Relaxed structures: TiW

In TiW, every Ti atom was replaced by Nb or Ta. Each began in the structure of TiW, and the atoms and the lattice relaxed within its symmetry.

NbW (R-3m), unstable to distortion according to a learned potential, relaxed in r2SCAN (VASP):
{"group": "R-3m", "cell": {"a": 2.803, "c": 15.297}, "sites": [["Nb", "3a", 0, 0, 0], ["W", "3b", 0, 0, 0.5]]}

TaW (R-3m), unstable to distortion according to a learned potential, relaxed in r2SCAN (VASP):
{"group": "R-3m", "cell": {"a": 2.833, "c": 15.031}, "sites": [["Ta", "3a", 0, 0, 0], ["W", "3b", 0, 0, 0.5]]}
